Computed properties of Ca2HgZn3O6 (P3m1)

Ca2HgZn3O6 was built from Mg2HgZn3Te6 (P3m1; itself made from ZnTe by substitution) by replacing Te by O, then replacing Mg by Ca.

Method
The geometry is from r2SCAN (our DFT code, 500 eV cutoff) under symmetry constraints. Values from the hybrid HSE06 (VASP) and PBEsol (our DFT code) follow a separate relaxation.

Computing times, on virtual CPUs of a shared AMD EPYC server
Method | k-points | One run
r2SCAN (our DFT code) | 10×10×2 | 64 s on 1 CPU
PBEsol (our DFT code) | 10×10×2 | 42 s on 1 CPU
MS2 (VASP) | 10×10×2 | not given
TM (VASP) | 10×10×2 | not given
CAM-B3LYP (VASP) | 5×5×1 | not given
HSE06 (VASP) | 5×5×1 | not given
One run is the wall time to compute the 12-atom cell from scratch, at fixed geometry with those k-points, plus any analysis of its bands, orbitals and charges, which differs between methods. Semilocal runs correct the energies, forces and stresses of HSE06 (VASP) for a coarse k-mesh, and a single run's time leaves them out.

Spin-orbit coupling is left out of the properties listed below, though the crystal holds Hg. The HSE06 k-mesh is coarse, which can put its gap about 0.1 eV off.

Structure
data_Ca2HgZn3O6
_symmetry_space_group_name_H-M 'P3m1'
_symmetry_Int_Tables_number 156
_cell_length_a 3.426
_cell_length_b 3.426
_cell_length_c 17.092
_cell_angle_alpha 90
_cell_angle_beta 90
_cell_angle_gamma 120
loop_
_atom_site_label
_atom_site_fract_x
_atom_site_fract_y
_atom_site_fract_z
Ca1 0 0 0.7568
Ca2 0.6667 0.3333 0.0885
Zn1 0.3333 0.6667 0.9249
Zn2 0.3333 0.6667 0.4029
Zn3 0 0 0.2564
O1 0 0 0.8892
O2 0.6667 0.3333 0.7077
O3 0.3333 0.6667 0.5159
O4 0 0 0.3704
O5 0.6667 0.3333 0.221
O6 0.3333 0.6667 0.038
Hg1 0.6667 0.3333 0.5785

Stability
At 0 K, r2SCAN finds a vibration that is very soft or unstable.

Properties
Property | Method and value
Band gap (eV) | r2SCAN gives 0.44, HSE06 gives 1.34, PBEsol gives 0.11
Formation energy (eV/atom) | r2SCAN gives −1.759, HSE06 gives −1.659, PBEsol gives −1.637
Volume per atom (Å³) | r2SCAN gives 14.47, HSE06 gives 14.72, PBEsol gives 14.33
Harmonic-mean electron mass (m_e) | r2SCAN gives 0.216, HSE06 gives 0.308

In r2SCAN the gap is direct; the valence edge is mainly O p. CAM-B3LYP typically makes a semiconductor's gap 2.5 eV too wide. The hybrid CAM-B3LYP in the program VASP disagrees on the band gap, giving 4.24 eV.